Tetragonal K2ZnGeO4 from first principles

K2ZnGeO4 was built from K2CdGeO4 (I-4) by replacing Cd by Zn.

Structure relaxed by r2SCAN in our DFT code. Also run on that structure: the hybrid HSE06 (VASP). Relaxed separately: PBEsol (our DFT code) and BLYP+U (VASP; U = 5 eV on Zn d).

Computing times, on virtual CPUs of a shared AMD EPYC server
Method | k-points | One run
r2SCAN (our DFT code) | 6×6×6 | 45 s on 1 CPU
PBEsol (our DFT code) | 6×6×6 | 28 s on 1 CPU
BLYP+U (VASP) | 6×6×6 | not given
r2SCAN+D3(BJ) (our DFT code) | 6×6×6 | 24 s on 1 CPU
HSE06 (VASP) | 3×3×3 | not given
DD-r2SCANH (our DFT code) | 3×3×3 | 45 s on 1 CPU
HSE06+BSE (VASP) | 5×5×5 | not given
One run is the wall time to compute the 8-atom cell from scratch, at fixed geometry with those k-points, plus any analysis of its bands, orbitals and charges, which differs between methods. One run of DD-r2SCANH (our DFT code) leaves out the run for its permittivity. The time of a method with +BSE in its name includes its semilocal bands and screening, but not the run whose gap it borrows.

Property | r2SCAN | HSE06 | PBEsol | BLYP+U
Band gap (eV) | 3.54 | 4.71 | 2.89 | 2.95
Formation energy (eV/atom) | −1.880 | n/a | −1.746 | n/a
Volume per atom (Å³) | 15.13 | n/a | 15.08 | 16.39
Mean static permittivity | 8.9 | n/a | 9.8 | n/a
Bulk modulus (GPa) | n/a | n/a | 61 | n/a
Harmonic-mean electron mass (m_e) | 0.400 | n/a | 0.388 | 0.405

In r2SCAN the gap is direct; the valence edge is mainly O p. The hybrid DD-r2SCANH in our DFT code disagrees on the band gap, giving 6.61 eV. Excitons were added by the Bethe-Salpeter equation (HSE06+BSE, in VASP), on r2SCAN bands moved rigidly to the gap of HSE06. The equation's k-mesh and limited bands can put its refractive index 5% off, or 10% near the absorption edge. HSE06's gap is often 1 to 3 eV too narrow in a wide-gap crystal, and about 1 eV in a thin film, which puts the excitons too low by as much, and an index up to 15% too high. In HSE06+BSE, the mean refractive index at 589 nm is 1.83. The cohesive energies that follow leave out zero-point motion and spin-orbit coupling. Auxiliary-field quantum Monte Carlo (AFQMC, in our DFT code with VASP) gives a cohesive energy of 4.19 ± 0.08 eV/atom at the r2SCAN geometry, while PBEsol gives 4.39, r2SCAN gives 4.16, Hartree-Fock gives 2.51 and the RPA on Hartree-Fock's orbitals gives 3.83.

A sample of this composition has been made, with a cell that fits Pca21 (Ben Yahya et al., 2024).

At 0 K, r2SCAN finds no imaginary vibration at the zone centre, though the machine-learned potential SevenNet-l3i5 finds it unstable, with imaginary vibration in a supercell of 64 atoms (down to 36i cm⁻¹).

The crystal is tetragonal (I-4). Its primitive cell in POSCAR format:
K2ZnGeO4
1.0
-2.8502 2.8502 3.7261
2.8502 -2.8502 3.7261
2.8502 2.8502 -3.7261
O K Ge Zn
4 2 1 1
Direct
0.649 0.2455 0.1424
0.4934 0.351 0.5965
0.103 0.5065 0.8576
0.7545 0.897 0.4035
0 0 0
0.25 0.75 0.5
0.75 0.25 0.5
0.5 0.5 0

K has 4 O at 2.64 to 2.78 Å; Zn has 4 O at 1.96 Å; Ge has 4 O at 1.76 Å.